Relaxed structures: Li3Sb

In Li3Sb, a fraction x of the Sb atoms was replaced by As. Every composition used one cell of 16 atoms with 4 of these sites, and the atoms and the lattice relaxed.

Li3Sb (Fm-3m), relaxed in PBEsol (VASP):
{"group": "Fm-3m", "cell": {"a": 6.491}, "sites": [["Li", "4a", 0, 0, 0], ["Li", "8c", 0.25, 0.25, 0.25], ["Sb", "4b", 0, 0, 0.5]]}

Li3Sb (Fm-3m), relaxed in PBEsol+D3 (GPAW):
{"group": "Fm-3m", "cell": {"a": 6.418}, "sites": [["Li", "4a", 0, 0, 0], ["Li", "8c", 0.25, 0.25, 0.25], ["Sb", "4b", 0, 0, 0.5]]}

Li3Sb (Fm-3m), relaxed in TM (VASP):
{"group": "Fm-3m", "cell": {"a": 6.445}, "sites": [["Li", "4a", 0, 0, 0], ["Li", "8c", 0.25, 0.25, 0.25], ["Sb", "4b", 0, 0, 0.5]]}

Li12Sb3As (Pm-3m), relaxed in r2SCAN (VASP):
{"group": "Pm-3m", "cell": {"a": 6.426}, "sites": [["As", "1b", 0.5, 0.5, 0.5], ["Li", "1a", 0, 0, 0], ["Li", "3c", 0, 0.5, 0.5], ["Li", "8g", 0.2567, 0.2567, 0.2567], ["Sb", "3d", 0, 0, 0.5]]}

Li6SbAs (P4/mmm), relaxed in PBEsol (VASP):
{"group": "P4/mmm", "cell": {"a": 4.44, "c": 6.321}, "sites": [["As", "1b", 0, 0, 0.5], ["Li", "1a", 0, 0, 0], ["Li", "1d", 0.5, 0.5, 0.5], ["Li", "4i", 0, 0.5, 0.2632], ["Sb", "1c", 0.5, 0.5, 0]]}

Li6SbAs (P4/mmm), relaxed in r2SCAN (VASP):
{"group": "P4/mmm", "cell": {"a": 4.447, "c": 6.38}, "sites": [["As", "1b", 0, 0, 0.5], ["Li", "1a", 0, 0, 0], ["Li", "1d", 0.5, 0.5, 0.5], ["Li", "4i", 0, 0.5, 0.2634], ["Sb", "1c", 0.5, 0.5, 0]]}

Li12SbAs3 (Pm-3m), relaxed in PBEsol+D3 (GPAW):
{"group": "Pm-3m", "cell": {"a": 6.119}, "sites": [["As", "3c", 0, 0.5, 0.5], ["Li", "1b", 0.5, 0.5, 0.5], ["Li", "3d", 0, 0, 0.5], ["Li", "8g", 0.2561, 0.2561, 0.2561], ["Sb", "1a", 0, 0, 0]]}

Li12SbAs3 (Pm-3m), relaxed in r2SCAN (VASP):
{"group": "Pm-3m", "cell": {"a": 6.209}, "sites": [["As", "3c", 0, 0.5, 0.5], ["Li", "1b", 0.5, 0.5, 0.5], ["Li", "3d", 0, 0, 0.5], ["Li", "8g", 0.2564, 0.2564, 0.2564], ["Sb", "1a", 0, 0, 0]]}

Li3As (Fm-3m), relaxed in PBEsol (VASP):
{"group": "Fm-3m", "cell": {"a": 6.079}, "sites": [["As", "4b", 0, 0, 0.5], ["Li", "4a", 0, 0, 0], ["Li", "8c", 0.25, 0.25, 0.25]]}

Li3As (Fm-3m), relaxed in PBEsol+D3 (GPAW):
{"group": "Fm-3m", "cell": {"a": 6.011}, "sites": [["As", "4b", 0, 0, 0.5], ["Li", "4a", 0, 0, 0], ["Li", "8c", 0.25, 0.25, 0.25]]}

Li3As (Fm-3m), relaxed in r2SCAN (VASP):
{"group": "Fm-3m", "cell": {"a": 6.083}, "sites": [["As", "4b", 0, 0, 0.5], ["Li", "4a", 0, 0, 0], ["Li", "8c", 0.25, 0.25, 0.25]]}

Li3As (Fm-3m), relaxed in TM (VASP):
{"group": "Fm-3m", "cell": {"a": 6.04}, "sites": [["As", "4b", 0, 0, 0.5], ["Li", "4a", 0, 0, 0], ["Li", "8c", 0.25, 0.25, 0.25]]}
